Computed properties of FeIr2Al4 (I4/mmm)

FeIr2Al4 was modelled from FeCo2Al4 (I4/mmm) by replacing Co by Ir.

The geometry is from r2SCAN (VASP, 450 eV cutoff) under symmetry constraints. Single-point runs followed with the hybrid HSE06 (VASP). Values from the machine-learned potential MACE-MPA-0 follow a separate relaxation.

Computing times, on virtual CPUs of a shared Intel Xeon server
Method | k-points | One run
r2SCAN (VASP) | 9×9×9 | not given
r2SCAN (GPAW) | 9×9×9 | 2.5 min on 8 CPUs
SCAN (GPAW) | 9×9×9 | 3.9 min on 4 CPUs
r2SCAN-L (VASP) | 9×9×9 | not given
HSE06 (VASP) | 8×8×8 | not given
MACE-MPA-0 | n/a | under 1 s on 1 CPU
PBEsol+DMFT (w2dynamics) | 10×10×10 | not given
One run is the wall time to compute the 7-atom cell from scratch, at fixed geometry with those k-points, plus any analysis of its bands, orbitals and charges, which differs between methods. HSE06 (VASP) takes its exact exchange from every second k-point along each axis. DMFT's k-points and times are for primitive cells, which can have fewer atoms, and one run covers its bands and all the iterations of its loop.

The properties listed below are for a state with no moment on Fe. HSE06 tends to make a metal's bands too wide and its moments too large, so a GGA is often nearer to measurement. The density of states is a broadened average over interpolated bands, and can be 20% or more from the value at the Fermi level itself.

Property | r2SCAN | HSE06 | MACE-MPA-0
Formation energy (eV/atom) | −0.652 | n/a | −0.654
Volume per atom (Å³) | 14.30 | n/a | 14.59
Bulk modulus (GPa) | 192 | n/a | 177
Density of states at E_F (states/eV per atom) | 0.25 | 0.18 | n/a
Shear modulus (GPa) | 112 | n/a | 92
Debye temperature from elasticity (K) | 478 | n/a | 436

It has no band gap in r2SCAN, and the states at the Fermi level are mainly Fe d and Ir d. It has none in HSE06 either. Dynamical mean-field theory (PBEsol+DMFT in w2dynamics; U = 6.6 eV and J = 0.82 eV on Fe d) describes the paramagnet at 600 K. Such results depend on U and J. The paramagnet is a Fermi liquid. It has a mass enhancement of 1.3 and no large unscreened d moment.

At 0 K, MACE-MPA-0 finds no imaginary vibration in a supercell of 56 atoms.

data_FeIr2Al4
_symmetry_space_group_name_H-M 'I4/mmm'
_symmetry_Int_Tables_number 139
_cell_length_a 5.842
_cell_length_b 5.842
_cell_length_c 5.865
_cell_angle_alpha 90
_cell_angle_beta 90
_cell_angle_gamma 90
loop_
_atom_site_label
_atom_site_fract_x
_atom_site_fract_y
_atom_site_fract_z
Al1 0.25 0.25 0.25
Fe1 0 0 0
Ir1 0 0.5 0